Relaxed structures: ZrSnS4

Sheets with different numbers of (100) layers were taken from layered ZrSnS4, stacked as in the bulk. Indices refer to the conventional cell of the ordered crystal (P2/m). On the hexagonal axes of the simpler crystal in which Zr and Sn aren't told apart, (100) is of the type {0001}. Each sheet stands free in vacuum, and its atoms and in-plane lattice relaxed.

A sheet of ZrSnS4 (P2/m), 1 layer, relaxed in rev-vdW-DF2 (CP2K):
6
Lattice="3.6828 0 0 0 6.464 0 0 0 15.9498" pbc="T T F"
S 1.841 1.008 6.492
S 0 4.291 6.488
Zr 0 0 7.975
Sn 1.841 3.232 7.975
S 0 2.173 9.462
S 1.841 5.456 9.458

A sheet of ZrSnS4 (P2/m), 2 layers, relaxed in rev-vdW-DF2 (CP2K):
12
Lattice="3.6852 0 0 0 6.471 0 0 0 21.6692" pbc="T T F"
S 1.843 0.991 6.458
S 0 4.302 6.452
Sn 1.843 3.22 7.918
Zr 0 0 7.959
S 0 2.18 9.42
S 1.843 5.459 9.431
S 1.843 1.211 12.238
S 0 4.489 12.249
Zr 0 0.199 13.711
Sn 1.843 3.45 13.751
S 0 2.367 15.217
S 1.843 5.678 15.212

A sheet of ZrSnS4 (P2/m), 4 layers, relaxed in rev-vdW-DF2 (CP2K):
24
Lattice="3.688 0 0 0 6.4924 0 0 0 33.1078" pbc="T T F"
S 1.844 1.037 6.434
S 0 4.32 6.448
Zr 0 0.02 7.889
Sn 1.844 3.273 7.953
S 0 2.178 9.411
S 1.844 5.512 9.397
S 1.844 1.219 12.194
S 0 4.525 12.203
Zr 0 0.206 13.666
Sn 1.844 3.458 13.695
S 0 2.365 15.165
S 1.844 5.695 15.161
S 1.844 1.396 17.947
S 0 4.726 17.943
Zr 0 0.392 19.442
Sn 1.844 3.632 19.413
S 0 2.566 20.905
S 1.844 5.872 20.914
S 1.844 1.579 23.71
S 0 4.913 23.697
Zr 0 0.579 25.219
Sn 1.844 3.818 25.155
S 0 2.771 26.66
S 1.844 6.053 26.673
